Relaxed structures: BaPd2Ga

Films of BaPd2Ga were cut with (10-10) or (11-20) faces. Each has the bulk's composition, and bare surfaces. Indices refer to the conventional cell of the ordered crystal (P63/mmc). The in-plane lattice was held at the bulk's, and all atoms relaxed.

The (11-20) surface of BaPd2Ga (P63/mmc), 8.8 Å film, relaxed in r2SCAN:
32
Lattice="11.1683 0 0 0 7.6656 0 0 0 19.5862" pbc="T T F"
Ba 8.376 1.182 6.18
Ba 2.792 6.483 6.18
Pd 0.332 1.331 6.563
Pd 5.252 1.331 6.563
Ga 0 3.833 6.645
Ga 5.584 3.833 6.645
Pd 5.916 6.335 6.563
Pd 10.836 6.335 6.563
Ba 2.792 2.506 8.557
Ba 8.376 5.159 8.557
Ga 0 0 8.686
Ga 5.584 0 8.686
Pd 6.207 2.582 8.772
Pd 10.546 2.582 8.772
Pd 0.623 5.083 8.772
Pd 4.962 5.083 8.772
Pd 0.623 1.251 10.814
Pd 4.962 1.251 10.814
Pd 6.207 6.415 10.814
Pd 10.546 6.415 10.814
Ga 0 3.833 10.9
Ga 5.584 3.833 10.9
Ba 8.376 1.326 11.029
Ba 2.792 6.339 11.029
Ga 0 0 12.942
Ga 5.584 0 12.942
Pd 5.916 2.502 13.023
Pd 10.836 2.502 13.023
Pd 0.332 5.163 13.023
Pd 5.252 5.163 13.023
Ba 2.792 2.651 13.407
Ba 8.376 5.015 13.407

The (11-20) surface of BaPd2Ga (P63/mmc), 8.8 Å film, relaxed in PBEsol:
32
Lattice="10.9632 0 0 0 7.6052 0 0 0 19.5862" pbc="T T F"
Ba 8.222 1.147 6.227
Ba 2.741 6.458 6.227
Pd 0.335 1.318 6.583
Pd 5.146 1.318 6.583
Pd 5.817 6.287 6.583
Pd 10.628 6.287 6.583
Ga 0 3.803 6.652
Ga 5.482 3.803 6.652
Ba 2.741 2.484 8.561
Ba 8.222 5.121 8.561
Ga 0 0 8.702
Ga 5.482 0 8.702
Pd 6.122 2.558 8.777
Pd 10.323 2.558 8.777
Pd 0.64 5.047 8.777
Pd 4.841 5.047 8.777
Pd 0.64 1.245 10.81
Pd 4.841 1.245 10.81
Pd 6.122 6.36 10.81
Pd 10.323 6.36 10.81
Ga 0 3.803 10.884
Ga 5.482 3.803 10.884
Ba 8.222 1.319 11.026
Ba 2.741 6.287 11.026
Ga 0 0 12.935
Ga 5.482 0 12.935
Pd 5.817 2.484 13.003
Pd 10.628 2.484 13.003
Pd 0.335 5.121 13.003
Pd 5.146 5.121 13.003
Ba 2.741 2.655 13.359
Ba 8.222 4.95 13.359
